Relaxed structures: InAl2N3

Biaxial strain was applied to InAl2N3 in the (001) plane. Positive strain is tensile. Indices refer to the conventional cell of the ordered crystal (I-4m2). The atoms and the rest of the lattice relaxed, so that the only stress is the imposed one.

InAl2N3 (I-4m2), relaxed in PBEsol (Quantum ESPRESSO):
{"group": "I-4m2", "cell": {"a": 3.234, "c": 13.747}, "sites": [["Al", "4e", 0, 0, 0.1747], ["In", "2b", 0, 0, 0.5], ["N", "2c", 0, 0.5, 0.25], ["N", "4f", 0, 0.5, 0.6011]]}

InAl2N3 (I-4m2), relaxed in optB88-vdW (VASP):
{"group": "I-4m2", "cell": {"a": 3.247, "c": 13.874}, "sites": [["Al", "4e", 0, 0, 0.1749], ["In", "2b", 0, 0, 0.5], ["N", "2c", 0, 0.5, 0.25], ["N", "4f", 0, 0.5, 0.6018]]}

InAl2N3 (I-4m2), -1.5% biaxial strain in the (001) plane, relaxed in PBEsol (Quantum ESPRESSO):
{"group": "I-4m2", "cell": {"a": 3.185, "c": 13.996}, "sites": [["Al", "4e", 0, 0, 0.1744], ["In", "2b", 0, 0, 0.5], ["N", "2c", 0, 0.5, 0.25], ["N", "4f", 0, 0.5, 0.6006]]}

InAl2N3 (I-4m2), -1.5% biaxial strain in the (001) plane, relaxed in optB88-vdW (VASP):
{"group": "I-4m2", "cell": {"a": 3.198, "c": 14.111}, "sites": [["Al", "4e", 0, 0, 0.1746], ["In", "2b", 0, 0, 0.5], ["N", "2c", 0, 0.5, 0.25], ["N", "4f", 0, 0.5, 0.6013]]}

InAl2N3 (I-4m2), -3% biaxial strain in the (001) plane, relaxed in PBEsol (Quantum ESPRESSO):
{"group": "I-4m2", "cell": {"a": 3.137, "c": 14.23}, "sites": [["Al", "4e", 0, 0, 0.1741], ["In", "2b", 0, 0, 0.5], ["N", "2c", 0, 0.5, 0.25], ["N", "4f", 0, 0.5, 0.6002]]}

InAl2N3 (I-4m2), -3% biaxial strain in the (001) plane, relaxed in optB88-vdW (VASP):
{"group": "I-4m2", "cell": {"a": 3.149, "c": 14.334}, "sites": [["Al", "4e", 0, 0, 0.1743], ["In", "2b", 0, 0, 0.5], ["N", "2c", 0, 0.5, 0.25], ["N", "4f", 0, 0.5, 0.6009]]}

InAl2N3 (I-4m2), -4.5% biaxial strain in the (001) plane, relaxed in PBEsol (Quantum ESPRESSO):
{"group": "I-4m2", "cell": {"a": 3.088, "c": 14.449}, "sites": [["Al", "4e", 0, 0, 0.1739], ["In", "2b", 0, 0, 0.5], ["N", "2c", 0, 0.5, 0.25], ["N", "4f", 0, 0.5, 0.5998]]}

InAl2N3 (I-4m2), -4.5% biaxial strain in the (001) plane, relaxed in optB88-vdW (VASP):
{"group": "I-4m2", "cell": {"a": 3.101, "c": 14.545}, "sites": [["Al", "4e", 0, 0, 0.1741], ["In", "2b", 0, 0, 0.5], ["N", "2c", 0, 0.5, 0.25], ["N", "4f", 0, 0.5, 0.6006]]}

InAl2N3 (I-4m2), -4.5% biaxial strain in the (001) plane, other dimensions held, relaxed in PBEsol (Quantum ESPRESSO):
{"group": "I-4m2", "cell": {"a": 3.088, "c": 13.747}, "sites": [["Al", "4e", 0, 0, 0.1746], ["In", "2b", 0, 0, 0.5], ["N", "2c", 0, 0.5, 0.25], ["N", "4f", 0, 0.5, 0.6008]]}

InAl2N3 (I-4m2), -4.5% biaxial strain in the (001) plane, other dimensions held, relaxed in optB88-vdW (VASP):
{"group": "I-4m2", "cell": {"a": 3.101, "c": 13.874}, "sites": [["Al", "4e", 0, 0, 0.1747], ["In", "2b", 0, 0, 0.5], ["N", "2c", 0, 0.5, 0.25], ["N", "4f", 0, 0.5, 0.6014]]}
